Mn7Ga (I4/mmm)

This crystal was built from Fe7Ga (I4/mmm) by replacing Fe by Mn.

Method
We optimised the atoms and lattice with plane-wave PBEsol in our DFT code, keeping the symmetry. We then ran rMS-RPBEl (VASP) on the result.

Computing times, on virtual CPUs of a shared AMD EPYC server
Method | k-points | One run
PBEsol (our DFT code) | 10×10×10 | 1.8 min on 1 CPU
rMS-RPBEl (VASP) | 10×10×10 | not given
PBEsol+DMFT (w2dynamics) | 12×12×12 | not given
One run is the wall time to compute the 8-atom cell from scratch, at fixed geometry with those k-points, plus any analysis of its bands, orbitals and charges, which differs between methods. DMFT's k-points and times are for primitive cells, which can have fewer atoms, and one run covers its bands and all the iterations of its loop.

PBEsol: This metal's phonons change too much with the k-mesh or smearing to give. The formation energy's elemental references include antiferromagnetic fcc Mn. rMS-RPBEl is a regularised meta-GGA “made simple”, meant for molecules on metals. The density of states is a broadened average over interpolated bands, and can be 20% or more from the value at the Fermi level itself. Bulk Mn7Ga was computed with parallel spins. At its relaxed geometry under PBEsol, the lower of two antiparallel starts ends within 15 meV per magnetic atom, so the true order is left open.

Structure
{"space_group": "I4/mmm (No. 139)", "abc_angstrom": [3.83, 3.83, 11.887], "angles": [90, 90, 90], "sites": [["Mn", "2a", 0, 0, 0], ["Mn", "4e", 0, 0, 0.2584], ["Mn", "8g", 0, 0.5, 0.1315], ["Ga", "2b", 0, 0, 0.5]]}

Properties
Property | Method and value
Formation energy (eV/atom) | PBEsol gives 0.002
Spin moment per atom (μB) | PBEsol gives 0.30, rMS-RPBEl gives 0.96
Volume per atom (Å³) | PBEsol gives 10.90
Bulk modulus (GPa) | PBEsol gives 239
Density of states at E_F (states/eV per atom) | PBEsol gives 1.34, rMS-RPBEl gives 0.81
Shear modulus (GPa) | PBEsol gives 84
Debye temperature from elasticity (K) | PBEsol gives 469

It has no band gap in PBEsol, and the states at the Fermi level are mainly Mn d. r2SCAN in our DFT code has no result, as it relaxes the crystal to another structure. The hybrid HSE06 in our DFT code has no result, as its electronic state failed the program's own checks. Dynamical mean-field theory (PBEsol+DMFT in w2dynamics; U = 6 eV and J = 0.76 eV on Mn d) describes the paramagnet at 600 K. Such results depend on U and J. The paramagnet is a metal whose carriers scatter off the localised d electrons of Mn, so no mass enhancement is given. It has unscreened d moments of up to 2.4 μB.

Stability
At 0 K, PBEsol finds it unstable, with imaginary vibration at the zone centre (down to 95i cm⁻¹).